Computed properties of TiNi3Al5 (Imm2)

TiNi3Al5 was built from TiPt3Al5 (Imm2; itself made from PtAl2 by substitution) by replacing Pt by Ni.

Method
Structure relaxed by r2SCAN in the program VASP. Relaxed separately: the machine-learned potential SevenNet-l3i5.

Computing times, on virtual CPUs of a shared Intel Xeon server
Method | k-points | One run
r2SCAN (VASP) | 7×7×7 | not given
OFR2 (VASP) | 7×7×7 | not given
MS2 (VASP) | 7×7×7 | not given
SevenNet-l3i5 | n/a | 1.1 s on 1 CPU
PBEsol+DMFT (w2dynamics) | 8×8×8 | 19 min on 8 CPUs
One run is the wall time to compute the 9-atom cell from scratch, at fixed geometry with those k-points, plus any analysis of its bands, orbitals and charges, which differs between methods. DMFT's k-points and times are for primitive cells, which can have fewer atoms, and one run covers its bands and all the iterations of its loop.

The properties listed below are for a state with no moment on Ni. The density of states is a broadened average over interpolated bands, and can be 20% or more from the value at the Fermi level itself.

Structure
data_TiNi3Al5
_symmetry_space_group_name_H-M 'Imm2'
_symmetry_Int_Tables_number 44
_cell_length_a 4.042
_cell_length_b 11.865
_cell_length_c 5.701
_cell_angle_alpha 90
_cell_angle_beta 90
_cell_angle_gamma 90
loop_
_atom_site_label
_atom_site_fract_x
_atom_site_fract_y
_atom_site_fract_z
Al1 0 0.1637 0.7445
Al2 0 0.1694 0.2528
Al3 0 0.5 0.2557
Ti1 0.5 0 0.2528
Ni1 0 0.3335 0.9951
Ni2 0 0 0.0069

Properties
Formation energy (eV/atom): r2SCAN gives −0.397, SevenNet-l3i5 gives −0.412
Volume per atom (Å³): r2SCAN gives 15.19, SevenNet-l3i5 gives 15.49
Bulk modulus (GPa): SevenNet-l3i5 gives 102
Density of states at E_F (states/eV per atom): r2SCAN gives 0.54

It has no band gap in r2SCAN, and the states at the Fermi level are mainly Ti d, Ni d and Ni p. The force field EAM has no result, as its cell changes shape by over a third as it relaxes. Dynamical mean-field theory (PBEsol+DMFT in w2dynamics; U = 8.5 eV and J = 0.93 eV on Ni d; U = 3.7 eV and J = 0.57 eV on Ti d) describes the paramagnet at 600 K. Such results depend on U and J. The paramagnet is a Fermi liquid. It has a mass enhancement of 1.1 and no large unscreened d moment.

Stability
At 0 K, SevenNet-l3i5 finds no imaginary vibration in a supercell of 72 atoms.